Relaxed structures: Mo4S2Se5Te

The amount of Cl in Mo4S2Se5Te was varied, by putting it in place of one Se atom (site 4 of 5) in cells of 36 and 12 atoms. In each cell the atoms and the lattice relaxed.

Cl substituting for Se (site 4 of 5) in Mo4S2Se5Te (P3m1), 6.67% Cl, relaxed in PBE+D3(BJ) (GPAW):
{"group": "P31m", "cell": {"a": 5.655, "c": 25.257}, "sites": [["Cl", "1a", 0, 0, 0.0611], ["Mo", "1a", 0, 0, 0.3806], ["Mo", "1a", 0, 0, 0.8749], ["Mo", "2b", "1/3", "2/3", 0.3805], ["Mo", "2b", "1/3", "2/3", 0.8751], ["Mo", "3c", 0, 0.6631, 0.1253], ["Mo", "3c", 0, 0.6666, 0.6225], ["S", "1a", 0, 0, 0.1844], ["S", "1a", 0, 0, 0.5625], ["S", "2b", "1/3", "2/3", 0.1853], ["S", "2b", "1/3", "2/3", 0.5625], ["Se", "1a", 0, 0, 0.6894], ["Se", "2b", "1/3", "2/3", 0.0575], ["Se", "2b", "1/3", "2/3", 0.6894], ["Se", "3c", 0, 0.6665, 0.8085], ["Se", "3c", 0, 0.6666, 0.4464], ["Se", "3c", 0, 0.667, 0.9415], ["Te", "3c", 0, 0.6668, 0.3045]]}

Cl substituting for Se (site 4 of 5) in Mo4S2Se5Te (P3m1), 20% Cl, spin-polarized, relaxed in PBE+D3(BJ) (GPAW):
12
Lattice="3.2543 0 0 -1.6272 -2.8183 0 0 0 -25.4433" pbc="T T T"
Se 0 0 -23.883
Mo 0 -1.879 -22.201
Se 0 0 -20.518
Se 0 -1.879 -17.508
Mo 0 0 -15.814
S 0 -1.879 -14.298
Se 0 0 -11.396
Mo 0 -1.879 -9.732
Te 0 0 -7.805
S 0 -1.879 -4.746
Mo 0 0 -3.263
Cl 0 -1.879 -1.496
